Tetragonal ZrMo2N3 from first principles

This crystal was built from ZrTi2N3 (P4/nmm; itself made from TiN by substitution) by replacing Ti by Mo.

How was it computed?
The geometry is from r2SCAN (our DFT code, 500 eV cutoff) under symmetry constraints. Values from the hybrid HSE06 (our DFT code), PBEsol (our DFT code) and the machine-learned potential PET-OMat-S follow a separate relaxation.

Computing times, on virtual CPUs of a shared AMD EPYC server
Method | k-points | One run
r2SCAN (our DFT code) | 11×11×3 | 36 s on 1 CPU
r2SCAN (VASP) | 11×11×3 | not given
PBEsol (our DFT code) | 11×11×3 | 22 s on 1 CPU
mBEEF (VASP) | 11×11×3 | not given
r2SCAN+SOC (our DFT code) | 11×11×3 | 1.8 min on 1 CPU
HISS (our DFT code) | 10×10×3 | 46 s on 6 CPUs
HSE06 (our DFT code) | 10×10×3 | 54 s on 6 CPUs
PET-OMat-S | n/a | under 1 s on 1 CPU
One run is the wall time to compute the 12-atom cell from scratch, at fixed geometry with those k-points, plus any analysis of its bands, orbitals and charges, which differs between methods.

A machine-learned potential finds that this structure, once disturbed, distorts and gains at least 48 meV per atom. HSE06 tends to make a metal's bands too wide and its moments too large, so a GGA is often nearer to measurement. The density of states is a broadened average over interpolated bands, and can be 20% or more from the value at the Fermi level itself.

Where are the atoms?
Tetragonal, P4/nmm (No. 129, origin choice 1), with a = 3.065 Å, c = 13.633 Å
N 2c (0, 1/2, 0.2283), 2c (1/2, 0, 0.0961), 2c (1/2, 0, 0.4237)
Mo 2c (1/2, 0, 0.2549), 2c (0, 1/2, 0.0680)
Zr 2c (0, 1/2, 0.4036)

What does the calculation predict?
Formation energy (eV/atom): r2SCAN gives −0.785, HSE06 gives −0.653, PBEsol gives −0.836, PET-OMat-S gives −0.759
Volume per atom (Å³): r2SCAN gives 10.68, HSE06 gives 10.47, PBEsol gives 10.45, PET-OMat-S gives 10.74
Density of states within 0.4 eV of E_F (states/eV per atom): r2SCAN gives 0.52, HSE06 gives 0.42, PBEsol gives 0.53
Highest phonon at Γ (cm⁻¹): PBEsol gives 607, PET-OMat-S gives 578

It has no band gap in r2SCAN, and the states at the Fermi level are mainly Mo d. It has none in HISS or HSE06 either.

What is known of its stability?
At 0 K, PBEsol finds it unstable, with imaginary vibration at the zone centre (down to 158i cm⁻¹).